Relaxed structures: LaRhSi3

The amount of Ga in LaRhSi3 was varied, by putting it in place of one Si atom (5-fold site) in cells of 25 and 10 atoms. In each cell the atoms and the lattice relaxed.

Ga substituting for Si (5-fold site) in LaRhSi3 (I4mm), 16.7% Ga, relaxed in r2SCAN (VASP):
10
Lattice="-2.1402 2.1402 4.983 2.1402 -2.1402 4.983 4.2883 4.2883 0" pbc="T T T"
Rh 2.144 2.144 1.589
Si 2.021 0.002 2.593
Si 0.002 2.021 2.593
Si 4.286 2.267 2.593
Si 2.267 4.286 2.593
Si 0 0 4.139
La 2.144 2.144 5.016
Rh 0 0 6.523
Ga 2.144 2.144 9.064
La 0 0 9.936

Ga substituting for Si (5-fold site) in LaRhSi3 (I4mm), 16.7% Ga, relaxed in PBEsol (GPAW):
10
Lattice="-2.129 2.129 4.9564 2.129 -2.129 4.9564 4.2674 4.2674 0" pbc="T T T"
Rh 2.134 2.134 1.573
Si 2.027 0.002 2.578
Si 0.002 2.027 2.578
Si 4.266 2.24 2.578
Si 2.24 4.266 2.578
Si 0 0 4.122
La 2.134 2.134 4.984
Rh 0 0 6.484
Ga 2.134 2.134 9.028
La 0 0 9.889

Ga substituting for Si (5-fold site) in LaRhSi3 (I4mm), 16.7% Ga, relaxed in rev-vdW-DF2 (CP2K):
10
Lattice="-2.1582 2.1582 4.9807 2.1582 -2.1582 4.9807 4.3234 4.3234 0" pbc="T T T"
Rh 2.162 2.162 1.591
Si 2.068 0 2.587
Si 0 2.068 2.587
Si 4.324 2.256 2.587
Si 2.256 4.324 2.587
Si 0 0 4.13
La 2.162 2.162 5.017
Rh 0 0 6.519
Ga 2.162 2.162 9.069
La 0 0 9.946
